Relaxed structures: PtNiGeSi

In PtNiGeSi, every Ni atom was replaced by Co, Ru or Pd. Each began in the structure of PtNiGeSi, and the atoms and the lattice relaxed within its symmetry.

PtNiGeSi (Pm), relaxed in PBE (CP2K):
{"group": "Pm", "cell": {"a": 5.494, "b": 3.541, "c": 6.02, "beta": 90.18}, "sites": [["Ge", "1a", 0.6955, 0, 0.8864], ["Ge", "1b", 0.3215, 0.5, 0.0659], ["Ni", "1b", 0.0027, 0.5, 0.7881], ["Ni", "1b", 0.4876, 0.5, 0.6896], ["Pt", "1a", 0.5013, 0, 0.3324], ["Pt", "1a", 0.9954, 0, 0.2011], ["Si", "1a", 0.1808, 0, 0.5983], ["Si", "1b", 0.815, 0.5, 0.4381]]}

PtCoGeSi (Pm), relaxed in PBEsol (VASP):
{"group": "Pm", "cell": {"a": 5.324, "b": 3.43, "c": 6.01, "beta": 90.36}, "sites": [["Co", "1b", 0.4907, 0.5, 0.6948], ["Co", "1b", 0.998, 0.5, 0.7885], ["Ge", "1a", 0.6953, 0, 0.8854], ["Ge", "1b", 0.3215, 0.5, 0.0566], ["Pt", "1a", 0.4989, 0, 0.3266], ["Pt", "1a", 0.9949, 0, 0.2002], ["Si", "1a", 0.184, 0, 0.6029], ["Si", "1b", 0.8167, 0.5, 0.4449]]}

PtCoGeSi (Pm), relaxed in PBE (CP2K):
{"group": "Pm", "cell": {"a": 5.391, "b": 3.482, "c": 6.104, "beta": 90.38}, "sites": [["Co", "1b", 0.0002, 0.5, 0.7842], ["Co", "1b", 0.4917, 0.5, 0.6955], ["Ge", "1a", 0.6964, 0, 0.8862], ["Ge", "1b", 0.3208, 0.5, 0.058], ["Pt", "1a", 0.4983, 0, 0.3281], ["Pt", "1a", 0.9936, 0, 0.2028], ["Si", "1a", 0.1836, 0, 0.6011], ["Si", "1b", 0.8154, 0.5, 0.4441]]}

PtRuGeSi (Pm), relaxed in PBEsol (VASP):
{"group": "Pm", "cell": {"a": 5.692, "b": 3.205, "c": 6.413, "beta": 90.3}, "sites": [["Ge", "1a", 0.6915, 0, 0.9266], ["Ge", "1b", 0.3161, 0.5, 0.0508], ["Pt", "1a", 0.5004, 0, 0.3091], ["Pt", "1a", 0.9954, 0, 0.2127], ["Ru", "1b", 0.4937, 0.5, 0.6891], ["Ru", "1b", 0.9969, 0.5, 0.7923], ["Si", "1a", 0.1893, 0, 0.5702], ["Si", "1b", 0.8166, 0.5, 0.4493]]}

PtRuGeSi (Pm), relaxed in PBE (CP2K):
{"group": "Pm", "cell": {"a": 5.749, "b": 3.272, "c": 6.49, "beta": 90.32}, "sites": [["Ge", "1a", 0.6932, 0, 0.9249], ["Ge", "1b", 0.3151, 0.5, 0.0524], ["Pt", "1a", 0.4988, 0, 0.3095], ["Pt", "1a", 0.9932, 0, 0.2156], ["Ru", "1b", 0.4948, 0.5, 0.6884], ["Ru", "1b", 0.9984, 0.5, 0.7895], ["Si", "1a", 0.1908, 0, 0.5714], ["Si", "1b", 0.8157, 0.5, 0.4481]]}

PtPdGeSi (Pm), relaxed in PBE (CP2K):
{"group": "Pm", "cell": {"a": 5.724, "b": 3.634, "c": 6.21, "beta": 90.09}, "sites": [["Ge", "1a", 0.6868, 0, 0.0844], ["Ge", "1b", 0.316, 0.5, 0.9158], ["Pd", "1b", 0.0033, 0.5, 0.2106], ["Pd", "1b", 0.4953, 0.5, 0.3146], ["Pt", "1a", 0.505, 0, 0.6769], ["Pt", "1a", 0.9967, 0, 0.7934], ["Si", "1a", 0.1846, 0, 0.4233], ["Si", "1b", 0.8123, 0.5, 0.581]]}

PtRuGeSi (Pm), held on the lattice of PtNiGeSi, relaxed in PBEsol (VASP):
{"group": "Pm", "cell": {"a": 5.421, "b": 3.497, "c": 5.909, "beta": 90.13}, "sites": [["Ge", "1a", 0.685, 0, 0.9031], ["Ge", "1b", 0.3255, 0.5, 0.0715], ["Pt", "1a", 0.0037, 0, 0.2036], ["Pt", "1a", 0.5089, 0, 0.3166], ["Ru", "1b", 0.4833, 0.5, 0.684], ["Ru", "1b", 0.9903, 0.5, 0.7992], ["Si", "1a", 0.1771, 0, 0.5898], ["Si", "1b", 0.8261, 0.5, 0.4321]]}

PtRuGeSi (Pm), held on the lattice of PtNiGeSi, relaxed in PBE (CP2K):
{"group": "Pm", "cell": {"a": 5.493, "b": 3.542, "c": 6.021, "beta": 90.19}, "sites": [["Ge", "1a", 0.6876, 0, 0.9037], ["Ge", "1b", 0.3237, 0.5, 0.071], ["Pt", "1a", 0.0012, 0, 0.2071], ["Pt", "1a", 0.5069, 0, 0.3162], ["Ru", "1b", 0.4848, 0.5, 0.6844], ["Ru", "1b", 0.9925, 0.5, 0.7957], ["Si", "1a", 0.1792, 0, 0.589], ["Si", "1b", 0.8242, 0.5, 0.4329]]}
